Computed properties of Y3TiO6 (R3)

This crystal was modelled from Y2O3 (R-3c) by replacing 25% of the Y by Ti in an ordered pattern.

Method
Structure relaxed by PBE in the program GPAW. Relaxed separately: the machine-learned potential SevenNet-l3i5.

Computing times, on virtual CPUs of a shared server
Method | k-points | One run
PBE (GPAW) | 6×6×6 | 3.1 min on 8 CPUs
SevenNet-l3i5 | n/a | 1.2 s on 1 CPU
One run is the wall time to compute the 10-atom cell from scratch, at fixed geometry with those k-points, plus any analysis of its bands, orbitals and charges, which differs between methods.

The density of states is a broadened average over interpolated bands, and can be 20% or more from the value at the Fermi level itself. The orbitals' densities at the program's own Fermi level add up to more than the PBE density of states. Two such values in three are over 10% too low, and some by half. PBE often misses the gap of magnetic compounds like this one. The spins were started parallel, and another order may lie lower.

Structure
The crystal is trigonal (R3). Its primitive cell in extended XYZ format, in Å:
10
Lattice="0 -3.2667 4.8831 2.8291 1.6334 4.8831 -2.8291 1.6334 4.8831" pbc="T T T"
O 1.219 1.569 8.47
O -1.008 1.855 6.115
O 2.11 -0.055 6.115
O -1.969 0.271 8.47
O 0.749 -1.841 8.47
O -1.102 -1.8 6.115
Ti 0 0 2.204
Y 0 0 5.298
Y 0 0 9.395
Y 0 0 12.595

Stability
At 0 K, SevenNet-l3i5 finds no imaginary vibration in a supercell of 80 atoms. Its PBE energy of mixing from Y2O3 and Ti2O3 in the R-3c structure is +72 meV/atom.

Properties
Property | Method and value
Formation energy (eV/atom) | PBE gives −3.308, SevenNet-l3i5 gives −3.281
Spin moment per atom (μB) | PBE gives 0.10
Volume per atom (Å³) | PBE gives 13.54, SevenNet-l3i5 gives 13.82
Bulk modulus (GPa) | SevenNet-l3i5 gives 138
Density of states within 0.4 eV of E_F (states/eV per atom) | PBE gives 0.34

It has no band gap in PBE, and the states at the Fermi level are mainly Ti d.